Relaxed structures: La2ScAlO6

In La2ScAlO6, every Al atom was replaced by Ti or Ga. Each began in the structure of La2ScAlO6, and the atoms and the lattice relaxed within its symmetry.

La2ScTiO6 (P4/mmm), held on the lattice of La2ScAlO6, relaxed in PBEsol (VASP):
{"group": "P4/mmm", "cell": {"a": 3.928, "c": 7.725}, "sites": [["La", "2g", 0, 0, 0.2504], ["O", "2e", 0, 0.5, 0.5], ["O", "2f", 0, 0.5, 0], ["O", "2h", 0.5, 0.5, 0.2567], ["Sc", "1c", 0.5, 0.5, 0], ["Ti", "1d", 0.5, 0.5, 0.5]]}
